Relaxed structures: Pb5SnSe3Te3

One point defect at a time was put into Pb5SnSe3Te3: Se vacancy (site 1 of 3); Sn-on-Te antisite (site 1 of 3). The perfect cell has 36 atoms. Its lattice was held, and the atoms relaxed.

Pb5SnSe3Te3 (Cm), relaxed in r2SCAN:
{"group": "Cm", "cell": {"a": 14.855, "b": 4.474, "c": 12.757, "beta": 115.39}, "sites": [["Pb", "2a", 0.1661, 0.5, 0.5823], ["Pb", "2a", 0.3353, 0, 0.9051], ["Pb", "2a", 0.3419, 0, 0.4097], ["Pb", "2a", 0.4881, 0.5, 0.7323], ["Pb", "2a", 0.4919, 0.5, 0.2472], ["Se", "2a", 0.0034, 0, 0.5064], ["Se", "2a", 0.327, 0, 0.671], ["Se", "2a", 0.3315, 0, 0.1734], ["Sn", "2a", 0.1767, 0.5, 0.0879], ["Te", "2a", 0.0094, 0, 0.0088], ["Te", "2a", 0.1612, 0.5, 0.8391], ["Te", "2a", 0.1675, 0.5, 0.3367]]}

Pb5SnSe3Te3 (Cm), relaxed in PBEsol:
{"group": "Cm", "cell": {"a": 14.663, "b": 4.413, "c": 12.522, "beta": 115.41}, "sites": [["Pb", "2a", 0.0087, 0, 0.7495], ["Pb", "2a", 0.0124, 0, 0.2638], ["Pb", "2a", 0.1575, 0.5, 0.5827], ["Pb", "2a", 0.1639, 0.5, 0.0876], ["Pb", "2a", 0.3334, 0, 0.4165], ["Se", "2a", 0.1693, 0.5, 0.8322], ["Se", "2a", 0.1737, 0.5, 0.3342], ["Se", "2a", 0.4972, 0.5, 0.4971], ["Sn", "2a", 0.3214, 0, 0.9102], ["Te", "2a", 0.3332, 0, 0.6677], ["Te", "2a", 0.3392, 0, 0.1647], ["Te", "2a", 0.4902, 0.5, 0.9937]]}

Pb5SnSe3Te3 (Cm), relaxed in r2SCAN+rVV10:
{"group": "Cm", "cell": {"a": 14.765, "b": 4.446, "c": 12.621, "beta": 115.47}, "sites": [["Pb", "2a", 0.0084, 0, 0.7506], ["Pb", "2a", 0.0122, 0, 0.2651], ["Pb", "2a", 0.1576, 0.5, 0.5857], ["Pb", "2a", 0.1643, 0.5, 0.0905], ["Pb", "2a", 0.3335, 0, 0.4168], ["Se", "2a", 0.1689, 0.5, 0.8298], ["Se", "2a", 0.1734, 0.5, 0.332], ["Se", "2a", 0.497, 0.5, 0.4962], ["Sn", "2a", 0.3223, 0, 0.9108], ["Te", "2a", 0.3327, 0, 0.6659], ["Te", "2a", 0.339, 0, 0.1634], ["Te", "2a", 0.4906, 0.5, 0.9932]]}

A neutral Se vacancy (site 1 of 3) in Pb5SnSe3Te3 (Cm), 36-atom cell, relaxed in r2SCAN:
35
Lattice="7.4274 -6.7109 -0.0219 -7.4274 -6.7109 0.0219 5.4356 0 -11.5405" pbc="T T T"
Pb 7.51 -11.181 -10.759
Pb 7.51 -2.241 -10.759
Pb 7.551 -6.711 -10.713
Te 2.078 -6.711 -9.555
Te 2.141 -11.217 -9.478
Te 2.141 -2.205 -9.478
Pb 4.235 -8.914 -8.573
Pb 4.235 -4.508 -8.573
Pb -3.282 -6.711 -8.254
Se 6.149 -6.711 -7.565
Se -1.255 -9 -7.534
Se -1.255 -4.421 -7.534
Pb 0.686 -11.057 -6.74
Pb 0.819 -6.711 -6.693
Pb 0.686 -2.365 -6.74
Se 2.651 -8.938 -5.744
Se 2.651 -4.483 -5.744
Pb -2.821 -8.68 -5.128
Pb -2.821 -4.742 -5.128
Pb 4.766 -6.711 -4.971
Te 6.663 -8.997 -3.771
Te -0.778 -6.711 -3.785
Te 6.663 -4.425 -3.771
Pb 1.578 -8.961 -2.959
Pb 1.578 -4.46 -2.959
Pb 8.671 -6.711 -2.856
Se 3.375 -11.12 -1.844
Se 3.369 -6.711 -1.836
Se 3.375 -2.301 -1.844
Sn 5.276 -9.015 -1.077
Sn 5.276 -4.407 -1.077
Sn -2.11 -6.711 -1.041
Te 7.392 -6.711 -0.105
Te -0.137 -8.919 -0.02
Te -0.137 -4.503 -0.02

A neutral Se vacancy (site 1 of 3) in Pb5SnSe3Te3 (Cm), 36-atom cell, relaxed in PBEsol:
35
Lattice="7.3315 -6.6196 -0.0133 -7.3315 -6.6196 0.0133 5.3527 0 -11.32" pbc="T T T"
Pb 7.362 -11.02 -10.456
Pb 7.362 -2.219 -10.456
Pb 7.37 -6.62 -10.432
Te 2.127 -11.058 -9.386
Te 2.076 -6.62 -9.418
Te 2.127 -2.181 -9.386
Pb 4.172 -8.811 -8.376
Pb 4.172 -4.428 -8.376
Pb -3.276 -6.62 -8.047
Se 6.121 -6.62 -7.487
Se -1.232 -8.855 -7.447
Se -1.232 -4.384 -7.447
Pb 0.732 -11.009 -6.608
Pb 0.721 -6.62 -6.593
Pb 0.732 -2.231 -6.608
Se 2.638 -8.832 -5.677
Se 2.638 -4.408 -5.677
Pb 4.532 -11.155 -4.921
Pb 4.532 -2.084 -4.921
Pb 4.641 -6.62 -4.823
Te 6.589 -8.883 -3.759
Te 6.589 -4.357 -3.759
Te -0.723 -6.62 -3.737
Pb 1.513 -8.827 -2.879
Pb 1.513 -4.412 -2.879
Pb -6.023 -6.62 -2.715
Se 3.361 -6.62 -1.85
Se -4.005 -8.83 -1.842
Se -4.005 -4.409 -1.842
Sn 5.196 -8.859 -1.041
Sn -2.14 -6.62 -1.027
Sn 5.196 -4.38 -1.041
Te -0.125 -8.816 -0.059
Te -0.125 -4.424 -0.059
Te 7.212 -6.62 -0.038

A neutral Se vacancy (site 1 of 3) in Pb5SnSe3Te3 (Cm), 36-atom cell, relaxed in r2SCAN+rVV10:
35
Lattice="7.3825 -6.6685 -0.0187 -7.3825 -6.6685 0.0187 5.3982 0 -11.4088" pbc="T T T"
Pb 7.441 -11.108 -10.593
Pb 7.441 -2.229 -10.593
Pb 7.466 -6.669 -10.547
Te 2.076 -6.669 -9.464
Te 2.139 -11.143 -9.408
Te 2.139 -2.194 -9.408
Pb 4.208 -8.865 -8.45
Pb 4.208 -4.472 -8.45
Pb -3.267 -6.669 -8.153
Se -1.234 -8.944 -7.467
Se 6.142 -6.669 -7.512
Se -1.234 -4.393 -7.467
Pb 0.714 -11.043 -6.651
Pb 0.714 -2.294 -6.651
Pb 0.775 -6.669 -6.623
Se 2.647 -8.887 -5.695
Se 2.647 -4.45 -5.695
Pb 4.561 -11.33 -5.041
Pb 4.561 -2.007 -5.041
Pb 4.704 -6.669 -4.881
Te 6.621 -8.95 -3.759
Te -0.758 -6.669 -3.752
Te 6.621 -4.387 -3.759
Pb 1.543 -8.899 -2.908
Pb 1.543 -4.438 -2.908
Pb 8.663 -6.669 -2.839
Se 3.348 -11.081 -1.844
Se 3.366 -6.669 -1.84
Se 3.348 -2.256 -1.844
Sn 5.238 -8.944 -1.056
Sn 5.238 -4.393 -1.056
Sn -2.132 -6.669 -1.027
Te 7.321 -6.669 -0.105
Te -0.131 -8.87 -0.035
Te -0.131 -4.467 -0.035

A neutral Sn-on-Te antisite (site 1 of 3) in Pb5SnSe3Te3 (Cm), 36-atom cell, spin-polarized, relaxed in r2SCAN:
36
Lattice="7.4274 -6.7109 -0.0219 -7.4274 -6.7109 0.0219 5.4356 0 -11.5405" pbc="T T T"
Pb 7.363 -6.711 -10.469
Pb -0.106 -8.884 -10.417
Pb -0.106 -4.537 -10.417
Te 2.077 -11.152 -9.733
Te 2.134 -6.711 -9.687
Te 2.077 -2.269 -9.733
Pb -3.178 -6.711 -8.535
Pb 4.179 -8.949 -8.442
Pb 4.179 -4.473 -8.442
Se 6.17 -6.711 -7.772
Se -1.257 -8.948 -7.723
Se -1.257 -4.473 -7.723
Pb 0.75 -11.22 -6.661
Pb 0.721 -6.711 -6.697
Pb 0.75 -2.202 -6.661
Se 2.675 -8.942 -5.861
Se 10.127 -6.711 -5.927
Se 2.675 -4.48 -5.861
Pb 4.619 -11.186 -4.746
Pb 4.618 -6.711 -4.724
Pb 4.619 -2.236 -4.746
Te 6.76 -8.943 -3.91
Te -0.683 -6.711 -3.884
Te 6.76 -4.479 -3.91
Pb 1.5 -8.952 -2.861
Pb 1.5 -4.47 -2.861
Pb -5.88 -6.711 -2.675
Se 3.458 -11.118 -2.016
Se 3.427 -6.711 -2.012
Se 3.458 -2.303 -2.016
Sn -2.1 -6.711 -0.987
Sn 5.327 -8.91 -0.941
Sn 5.327 -4.512 -0.941
Sn 7.264 -6.711 -0.179
Te -0.131 -8.962 -0.124
Te -0.131 -4.46 -0.124

A neutral Sn-on-Te antisite (site 1 of 3) in Pb5SnSe3Te3 (Cm), 36-atom cell, spin-polarized, relaxed in PBEsol (doubtful):
36
Lattice="7.3315 -6.6196 -0.0133 -7.3315 -6.6196 0.0133 5.3527 0 -11.32" pbc="T T T"
Pb -0.059 -8.766 -10.333
Pb 7.256 -6.62 -10.35
Pb -0.059 -4.474 -10.333
Te 2.048 -11.016 -9.493
Te 2.108 -6.62 -9.461
Te 2.048 -2.223 -9.493
Pb -3.15 -6.62 -8.382
Pb 4.138 -8.846 -8.339
Pb 4.138 -4.393 -8.339
Se 6.083 -6.62 -7.555
Se -1.243 -8.836 -7.514
Se -1.243 -4.403 -7.514
Pb 0.703 -11.063 -6.568
Pb 0.69 -6.62 -6.606
Pb 0.703 -2.176 -6.568
Se 2.635 -8.818 -5.705
Se 9.975 -6.62 -5.706
Se 2.635 -4.421 -5.705
Pb 4.571 -11.041 -4.748
Pb 4.544 -6.62 -4.742
Pb 4.571 -2.199 -4.748
Te 6.648 -8.826 -3.768
Te -0.665 -6.62 -3.759
Te 6.648 -4.414 -3.768
Pb 1.473 -8.846 -2.844
Pb 1.473 -4.393 -2.844
Pb -5.805 -6.62 -2.66
Se -3.912 -8.881 -1.873
Se 3.388 -6.62 -1.905
Se -3.912 -4.358 -1.873
Sn 5.224 -8.742 -0.976
Sn -2.106 -6.62 -1.011
Sn 5.224 -4.497 -0.976
Te -0.139 -8.848 -0.089
Sn 7.165 -6.62 -0.116
Te -0.139 -4.392 -0.089
